Relaxed structures: Mg4Rh2AuCu

One point defect at a time was put into Mg4Rh2AuCu: Cu vacancy; Rh-on-Cu antisite; Au vacancy. The perfect cell has 32 atoms. Its lattice was held, and the atoms relaxed.

A neutral Cu vacancy in Mg4Rh2AuCu (R-3m), 32-atom cell, relaxed in r2SCAN:
{"group": "R-3m", "cell": {"a": 8.85, "c": 21.706}, "sites": [["Au", "3b", 0, 0, 0.5], ["Au", "9d", 0, 0.5, 0.5], ["Cu", "9e", 0, 0.5, 0], ["Mg", "6c", 0, 0, 0.1187], ["Mg", "6c", 0, 0, 0.3723], ["Mg", "18h", 0.0026, 0.5013, 0.8773], ["Mg", "18h", 0.0079, 0.504, 0.6278], ["Rh", "6c", 0, 0, 0.2505], ["Rh", "18h", 0.0075, 0.5037, 0.2487]]}

A neutral Cu vacancy in Mg4Rh2AuCu (R-3m), 32-atom cell, relaxed in PBEsol:
{"group": "R-3m", "cell": {"a": 8.827, "c": 21.642}, "sites": [["Au", "3b", 0, 0, 0.5], ["Au", "9d", 0, 0.5, 0.5], ["Cu", "9e", 0, 0.5, 0], ["Mg", "6c", 0, 0, 0.1185], ["Mg", "6c", 0, 0, 0.3722], ["Mg", "18h", 0.0027, 0.5013, 0.8774], ["Mg", "18h", 0.0082, 0.5041, 0.6279], ["Rh", "6c", 0, 0, 0.2501], ["Rh", "18h", 0.0078, 0.5039, 0.2483]]}

A neutral Rh-on-Cu antisite in Mg4Rh2AuCu (R-3m), 32-atom cell, relaxed in r2SCAN:
{"group": "R-3m", "cell": {"a": 8.85, "c": 21.706}, "sites": [["Au", "3b", 0, 0, 0.5], ["Au", "9d", 0, 0.5, 0.5], ["Cu", "9e", 0, 0.5, 0], ["Mg", "6c", 0, 0, 0.1216], ["Mg", "6c", 0, 0, 0.3731], ["Mg", "18h", 0.0005, 0.5003, 0.877], ["Mg", "18h", 0.0038, 0.5019, 0.6271], ["Rh", "3a", 0, 0, 0], ["Rh", "6c", 0, 0, 0.2507], ["Rh", "18h", 0.0039, 0.5019, 0.2498]]}

A neutral Rh-on-Cu antisite in Mg4Rh2AuCu (R-3m), 32-atom cell, relaxed in PBEsol:
{"group": "R-3m", "cell": {"a": 8.827, "c": 21.642}, "sites": [["Au", "3b", 0, 0, 0.5], ["Au", "9d", 0, 0.5, 0.5], ["Cu", "9e", 0, 0.5, 0], ["Mg", "6c", 0, 0, 0.1218], ["Mg", "6c", 0, 0, 0.373], ["Mg", "18h", 0.0006, 0.5003, 0.8771], ["Mg", "18h", 0.0034, 0.5017, 0.6271], ["Rh", "3a", 0, 0, 0], ["Rh", "6c", 0, 0, 0.2504], ["Rh", "18h", 0.0035, 0.5018, 0.2495]]}

A neutral Au vacancy in Mg4Rh2AuCu (R-3m), 32-atom cell, relaxed in r2SCAN:
{"group": "R-3m", "cell": {"a": 8.85, "c": 21.706}, "sites": [["Au", "9e", 0, 0.5, 0], ["Cu", "3b", 0, 0, 0.5], ["Cu", "9d", 0, 0.5, 0.5], ["Mg", "6c", 0, 0, 0.1231], ["Mg", "6c", 0, 0, 0.3756], ["Mg", "18h", 0.0039, 0.5019, 0.8738], ["Mg", "18h", 0.0132, 0.5066, 0.6248], ["Rh", "6c", 0, 0, 0.2496], ["Rh", "18h", 0.0072, 0.5036, 0.2476]]}

A neutral Au vacancy in Mg4Rh2AuCu (R-3m), 32-atom cell, relaxed in PBEsol:
{"group": "R-3m", "cell": {"a": 8.827, "c": 21.642}, "sites": [["Au", "9e", 0, 0.5, 0], ["Cu", "3b", 0, 0, 0.5], ["Cu", "9d", 0, 0.5, 0.5], ["Mg", "6c", 0, 0, 0.123], ["Mg", "6c", 0, 0, 0.3756], ["Mg", "18h", 0.0041, 0.502, 0.8738], ["Mg", "18h", 0.0138, 0.5069, 0.6248], ["Rh", "6c", 0, 0, 0.25], ["Rh", "18h", 0.0078, 0.5039, 0.2477]]}
